Relaxed structures: TiN

One point defect at a time was put into TiN: N vacancy; O interstitial; H interstitial. The perfect cell has 32 atoms. Its lattice was held, and the atoms relaxed.

A neutral H interstitial in TiN (Fm-3m), 32-atom cell, relaxed in r2SCAN (VASP):
{"group": "I-43m", "cell": {"a": 8.48}, "sites": [["H", "2a", 0, 0, 0], ["N", "8c", 0.1335, 0.1335, 0.1335], ["N", "24g", 0.124, 0.124, 0.6264], ["Ti", "8c", 0.1222, 0.1222, 0.8778], ["Ti", "24g", 0.1241, 0.3741, 0.6259]]}

A neutral H interstitial in TiN (Fm-3m), 32-atom cell, relaxed in PBEsol (VASP):
{"group": "I-43m", "cell": {"a": 8.413}, "sites": [["H", "2a", 0, 0, 0], ["N", "8c", 0.1324, 0.1324, 0.1324], ["N", "24g", 0.1242, 0.1242, 0.6262], ["Ti", "8c", 0.1231, 0.1231, 0.8769], ["Ti", "24g", 0.1242, 0.3742, 0.6258]]}
